Relaxed structures: CuGaS2

In CuGaS2, every Cu atom was replaced by Li or Au. Each began in the structure of CuGaS2, and the atoms and the lattice relaxed within its symmetry.

CuGaS2 (I-42d), relaxed in r2SCAN+SOC (our DFT code):
{"group": "I-42d", "cell": {"a": 5.319, "c": 10.512}, "sites": [["Cu", "4a", 0, 0, 0], ["Ga", "4b", 0, 0, 0.5], ["S", "8d", 0.25, 0.75, 0.625]]}

CuGaS2 (I-42d), relaxed in HSEsol (VASP):
{"group": "I-42d", "cell": {"a": 5.292, "c": 10.426}, "sites": [["Cu", "4a", 0, 0, 0], ["Ga", "4b", 0, 0, 0.5], ["S", "8d", 0.2472, 0.75, 0.625]]}

LiGaS2 (I-42d), relaxed in r2SCAN+SOC (our DFT code):
{"group": "I-42d", "cell": {"a": 5.576, "c": 10.278}, "sites": [["Ga", "4b", 0, 0, 0.5], ["Li", "4a", 0, 0, 0], ["S", "8d", 0.2281, 0.75, 0.625]]}

LiGaS2 (I-42d), relaxed in rev-vdW-DF2 (CP2K):
{"group": "I-42d", "cell": {"a": 5.58, "c": 10.4}, "sites": [["Ga", "4b", 0, 0, 0.5], ["Li", "4a", 0, 0, 0], ["S", "8d", 0.2336, 0.75, 0.625]]}

AuGaS2 (I-42d), unstable to distortion according to a learned potential, relaxed in HSE06 (our DFT code):
{"group": "I-42d", "cell": {"a": 5.656, "c": 10.647}, "sites": [["Au", "4a", 0, 0, 0], ["Ga", "4b", 0, 0, 0.5], ["S", "8d", 0.2172, 0.75, 0.625]]}

AuGaS2 (I-42d), unstable to distortion according to a learned potential, relaxed in PBEsol (our DFT code):
{"group": "I-42d", "cell": {"a": 5.582, "c": 10.657}, "sites": [["Au", "4a", 0, 0, 0], ["Ga", "4b", 0, 0, 0.5], ["S", "8d", 0.2244, 0.75, 0.625]]}

AuGaS2 (I-42d), unstable to distortion according to a learned potential, relaxed in r2SCAN+SOC (our DFT code):
{"group": "I-42d", "cell": {"a": 5.629, "c": 10.624}, "sites": [["Au", "4a", 0, 0, 0], ["Ga", "4b", 0, 0, 0.5], ["S", "8d", 0.2198, 0.75, 0.625]]}

AuGaS2 (I-42d), unstable to distortion according to a learned potential, relaxed in HSEsol (VASP):
{"group": "I-42d", "cell": {"a": 5.579, "c": 10.565}, "sites": [["Au", "4a", 0, 0, 0], ["Ga", "4b", 0, 0, 0.5], ["S", "8d", 0.2194, 0.75, 0.625]]}

AuGaS2 (I-42d), unstable to distortion according to a learned potential, relaxed in rev-vdW-DF2 (CP2K):
{"group": "I-42d", "cell": {"a": 5.67, "c": 10.752}, "sites": [["Au", "4a", 0, 0, 0], ["Ga", "4b", 0, 0, 0.5], ["S", "8d", 0.2235, 0.75, 0.625]]}
